Relaxed structures: Ta5Nb7

One point defect at a time was put into Ta5Nb7: Ta vacancy (site 1 of 3); Nb-on-Ta antisite (site 2 of 3). The perfect cell has 24 atoms. Its lattice was held, and the atoms relaxed.

Ta5Nb7 (Cmmm), relaxed in r2SCAN (VASP):
{"group": "Cmmm", "cell": {"a": 6.618, "b": 19.784, "c": 3.304}, "sites": [["Nb", "2b", 0, 0.5, 0], ["Nb", "4i", 0, 0.3328, 0], ["Nb", "8q", 0.2475, 0.4165, 0.5], ["Ta", "2a", 0, 0, 0], ["Ta", "4f", 0.25, 0.25, 0.5], ["Ta", "4i", 0, 0.1647, 0]]}

Ta5Nb7 (Cmmm), relaxed in PBEsol (GPAW):
{"group": "Cmmm", "cell": {"a": 6.546, "b": 19.686, "c": 3.264}, "sites": [["Nb", "2b", 0, 0.5, 0], ["Nb", "4i", 0, 0.333, 0], ["Nb", "8q", 0.2476, 0.4166, 0.5], ["Ta", "2a", 0, 0, 0], ["Ta", "4f", 0.25, 0.25, 0.5], ["Ta", "4i", 0, 0.1648, 0]]}

A neutral Ta vacancy (site 1 of 3) in Ta5Nb7 (Cmmm), 24-atom cell, relaxed in r2SCAN (VASP):
{"group": "Cmmm", "cell": {"a": 6.618, "b": 19.784, "c": 6.608}, "sites": [["Nb", "2b", 0, 0.5, 0], ["Nb", "2c", 0, 0.5, 0.5], ["Nb", "4i", 0, 0.3359, 0], ["Nb", "4j", 0, 0.3326, 0.5], ["Nb", "16r", 0.2499, 0.4179, 0.2473], ["Ta", "2d", 0, 0, 0.5], ["Ta", "4i", 0, 0.1675, 0], ["Ta", "4j", 0, 0.1633, 0.5], ["Ta", "8m", 0.25, 0.25, 0.2529]]}

A neutral Ta vacancy (site 1 of 3) in Ta5Nb7 (Cmmm), 24-atom cell, relaxed in PBEsol (GPAW):
{"group": "Cmmm", "cell": {"a": 6.546, "b": 19.686, "c": 6.529}, "sites": [["Nb", "2b", 0, 0.5, 0], ["Nb", "2c", 0, 0.5, 0.5], ["Nb", "4i", 0, 0.3357, 0], ["Nb", "4j", 0, 0.3328, 0.5], ["Nb", "16r", 0.2494, 0.418, 0.2477], ["Ta", "2d", 0, 0, 0.5], ["Ta", "4i", 0, 0.1671, 0], ["Ta", "4j", 0, 0.1633, 0.5], ["Ta", "8m", 0.25, 0.25, 0.2523]]}

A neutral Nb-on-Ta antisite (site 2 of 3) in Ta5Nb7 (Cmmm), 24-atom cell, relaxed in r2SCAN (VASP):
{"group": "P2/m", "cell": {"a": 6.618, "b": 6.608, "c": 10.431, "beta": 108.5}, "sites": [["Nb", "1h", 0.5, 0.5, 0.5], ["Nb", "2j", 0.5, 0.2497, 0], ["Nb", "2m", 0.1688, 0, 0.8325], ["Nb", "2m", 0.336, 0, 0.1672], ["Nb", "2n", 0.1688, 0.5, 0.8325], ["Nb", "2n", 0.3349, 0.5, 0.1651], ["Nb", "4o", 0.3334, 0.2506, 0.665], ["Ta", "1c", 0, 0, 0.5], ["Ta", "1f", 0, 0.5, 0.5], ["Ta", "1g", 0.5, 0, 0.5], ["Ta", "2i", 0, 0.2494, 0], ["Ta", "4o", 0.1652, 0.2505, 0.3296]]}

A neutral Nb-on-Ta antisite (site 2 of 3) in Ta5Nb7 (Cmmm), 24-atom cell, relaxed in PBEsol (GPAW):
{"group": "P2/m", "cell": {"a": 6.546, "b": 6.529, "c": 10.373, "beta": 108.39}, "sites": [["Nb", "1h", 0.5, 0.5, 0.5], ["Nb", "2j", 0.5, 0.2498, 0], ["Nb", "2m", 0.1687, 0, 0.8326], ["Nb", "2m", 0.3359, 0, 0.167], ["Nb", "2n", 0.1687, 0.5, 0.8328], ["Nb", "2n", 0.335, 0.5, 0.1653], ["Nb", "4o", 0.3335, 0.2506, 0.6656], ["Ta", "1c", 0, 0, 0.5], ["Ta", "1f", 0, 0.5, 0.5], ["Ta", "1g", 0.5, 0, 0.5], ["Ta", "2i", 0, 0.2495, 0], ["Ta", "4o", 0.1655, 0.2506, 0.33]]}
